Relaxed structures: MoS2

In a sheet of MoS2, one S atom in 24 was replaced by P, Cl or As. All runs used one cell of 36 atoms, in which the atoms and the in-plane lattice relaxed.

P substituting for S in a sheet of MoS2, 1 in 24, relaxed in r2SCAN (VASP):
36
Lattice="0 11.0708 0 -9.5876 -5.5354 0 0 0 16.1259" pbc="T T F"
S -7.994 -0.914 6.517
S -4.809 -0.931 6.515
S -1.607 -0.923 6.517
S -6.392 1.845 6.518
S -3.201 1.837 6.517
P 0 1.845 6.529
S -7.98 4.613 6.517
S -4.779 4.604 6.515
S -1.593 4.621 6.517
S -6.387 7.372 6.517
S -3.196 7.381 6.518
S 0 7.398 6.515
Mo -7.988 -2.766 8.064
Mo -6.398 0.002 8.065
Mo -3.211 -0.009 8.058
Mo -7.985 2.772 8.065
Mo -4.793 2.761 8.065
Mo -1.6 2.769 8.064
Mo -6.377 5.527 8.058
Mo -3.19 5.537 8.065
Mo 0 5.553 8.058
Mo -4.795 8.297 8.065
Mo -1.603 8.307 8.065
Mo 0 11.068 8.064
S -8 -0.909 9.609
S -4.803 -0.928 9.609
S -1.615 -0.92 9.609
S -6.392 1.845 9.608
S -3.202 1.83 9.609
S 0 1.845 9.611
S -7.973 4.615 9.609
S -4.784 4.607 9.609
S -1.588 4.626 9.609
S -6.385 7.365 9.609
S -3.196 7.381 9.608
S 0 7.392 9.609

P substituting for S in a sheet of MoS2, 1 in 24, relaxed in PBEsol (VASP):
36
Lattice="0 10.888 0 -9.4293 -5.444 0 0 0 16.1259" pbc="T T F"
S -6.295 -3.632 6.506
S -7.864 -0.914 6.506
S -4.72 -0.91 6.504
S -1.569 -0.898 6.506
S -6.286 1.815 6.506
S -3.134 1.812 6.506
P 0 1.815 6.458
S -7.86 4.546 6.506
S -4.71 4.534 6.504
S -1.565 4.53 6.506
S -3.143 7.259 6.506
S 0 7.265 6.504
Mo -7.861 -2.724 8.073
Mo -6.291 -0.001 8.064
Mo -3.148 -0.003 8.062
Mo 0 0.004 8.073
Mo -7.856 2.726 8.064
Mo -4.712 2.719 8.064
Mo -1.568 2.72 8.073
Mo -6.282 5.441 8.062
Mo -3.139 5.443 8.064
Mo 0 5.449 8.062
Mo -4.717 8.163 8.064
Mo -1.573 8.17 8.064
S -7.863 -0.898 9.626
S -4.718 -0.909 9.619
S -1.582 -0.908 9.626
S -6.286 1.815 9.616
S -3.149 1.806 9.626
S 0 1.815 9.629
S -7.847 4.536 9.626
S -4.711 4.535 9.619
S -1.567 4.546 9.626
S -6.281 7.25 9.626
S -3.143 7.259 9.616
S 0 7.263 9.619

Cl substituting for S in a sheet of MoS2, 1 in 24, relaxed in r2SCAN (VASP):
36
Lattice="0 11.0782 0 -9.594 -5.5391 0 0 0 16.1259" pbc="T T F"
Cl 0 1.846 6.422
S -7.983 -0.908 6.522
S -4.787 -0.917 6.526
S -6.396 1.846 6.525
S -3.217 1.849 6.522
S -7.988 4.598 6.522
S -4.807 4.622 6.526
S -1.611 4.631 6.522
S -6.377 7.388 6.522
S -3.198 7.385 6.525
S 0 7.374 6.526
S -1.606 10.137 6.522
Mo -4.795 -2.764 8.068
Mo -7.955 -2.747 8.06
Mo -6.39 -0.001 8.068
Mo -3.189 0.005 8.069
Mo -7.999 2.765 8.068
Mo -4.799 2.775 8.068
Mo -1.639 2.793 8.06
Mo -6.405 5.544 8.069
Mo -3.204 5.538 8.068
Mo 0 5.529 8.069
Mo -1.595 8.304 8.068
Mo 0 11.032 8.06
S -6.396 -3.681 9.613
S -7.985 -0.929 9.613
S -4.788 -0.918 9.613
S -6.396 1.846 9.615
S 0 1.846 9.552
S -3.198 1.858 9.613
S -8.006 4.61 9.613
S -4.806 4.621 9.613
S -1.609 4.61 9.613
S -3.198 7.385 9.615
S 0 7.375 9.613
S -1.588 10.149 9.613

Cl substituting for S in a sheet of MoS2, 1 in 24, relaxed in PBEsol (VASP):
36
Lattice="0 10.8986 0 -9.4385 -5.4493 0 0 0 16.1259" pbc="T T F"
Cl 0 1.816 6.414
S -7.854 -0.894 6.507
S -4.709 -0.902 6.516
S -6.292 1.816 6.512
S -3.164 1.819 6.507
S -7.858 4.524 6.507
S -4.73 4.547 6.516
S -1.584 4.556 6.507
S -6.274 7.268 6.507
S -3.146 7.266 6.512
S 0 7.254 6.516
S -1.58 9.974 6.507
Mo -7.829 -2.704 8.063
Mo -4.723 -2.72 8.067
Mo -6.29 -0.005 8.067
Mo -3.135 0.006 8.068
Mo -7.871 2.725 8.067
Mo -4.716 2.729 8.067
Mo -1.609 2.745 8.063
Mo -3.148 5.444 8.067
Mo 0 5.437 8.068
Mo -6.303 5.456 8.068
Mo -1.567 8.175 8.067
Mo 0 10.857 8.063
S -6.294 -3.623 9.626
S -7.857 -0.915 9.626
S -4.712 -0.904 9.623
S -6.292 1.816 9.626
S -3.145 1.827 9.626
S 0 1.816 9.577
S -7.875 4.537 9.626
S -4.727 4.546 9.623
S -1.581 4.535 9.626
S -3.146 7.266 9.626
S 0 7.257 9.623
S -1.563 9.987 9.626

As substituting for S in a sheet of MoS2, 1 in 24, relaxed in r2SCAN (VASP):
36
Lattice="0 11.0649 0 -9.5825 -5.5324 0 0 0 16.1259" pbc="T T F"
As 0 1.844 6.306
S -7.988 -0.921 6.521
S -4.798 -0.926 6.524
S -1.599 -0.92 6.521
S -6.388 1.844 6.524
S -3.193 1.841 6.521
S -7.983 4.613 6.521
S -4.785 4.607 6.524
S -1.594 4.611 6.521
S -6.389 7.374 6.521
S -3.194 7.377 6.524
S 0 7.384 6.524
Mo -7.978 -2.762 8.07
Mo -6.392 0.001 8.072
Mo -3.201 -0.004 8.067
Mo -7.983 2.768 8.072
Mo -4.791 2.763 8.072
Mo -1.604 2.77 8.07
Mo -6.382 5.529 8.067
Mo -3.191 5.534 8.072
Mo 0 5.54 8.067
Mo -4.792 8.295 8.072
Mo -1.6 8.301 8.072
Mo 0 11.057 8.07
S -7.991 -0.914 9.618
S -4.795 -0.924 9.616
S -1.607 -0.922 9.618
S -6.388 1.844 9.618
S -3.199 1.835 9.618
S 0 1.844 9.588
S -7.975 4.611 9.618
S -4.788 4.608 9.616
S -1.592 4.619 9.618
S -6.384 7.368 9.618
S -3.194 7.377 9.618
S 0 7.381 9.616

As substituting for S in a sheet of MoS2, 1 in 24, relaxed in PBEsol (VASP):
36
Lattice="0 10.8787 0 -9.4212 -5.4394 0 0 0 16.1259" pbc="T T F"
As 0 1.813 6.263
S -6.289 -3.626 6.51
S -7.855 -0.914 6.51
S -4.709 -0.905 6.511
S -1.566 -0.9 6.51
S -6.281 1.813 6.507
S -3.132 1.813 6.51
S -7.855 4.54 6.51
S -4.713 4.534 6.511
S -1.566 4.526 6.51
S -3.14 7.252 6.507
S 0 7.25 6.511
Mo -7.851 -2.72 8.077
Mo -6.283 0.001 8.069
Mo -3.137 0.002 8.071
Mo 0 0 8.077
Mo -7.849 2.721 8.069
Mo -4.71 2.717 8.069
Mo -1.57 2.72 8.077
Mo -6.284 5.441 8.071
Mo -3.138 5.44 8.069
Mo 0 5.436 8.071
Mo -4.711 8.157 8.069
Mo -1.572 8.16 8.069
S -7.849 -0.901 9.634
S -4.71 -0.906 9.625
S -6.281 1.813 9.629
S -3.146 1.812 9.634
S 0 1.813 9.616
S -7.847 4.529 9.634
S -4.711 4.533 9.625
S -1.572 4.538 9.634
S -6.275 7.251 9.634
S -3.14 7.252 9.629
S 0 7.252 9.625
S -1.574 9.968 9.634
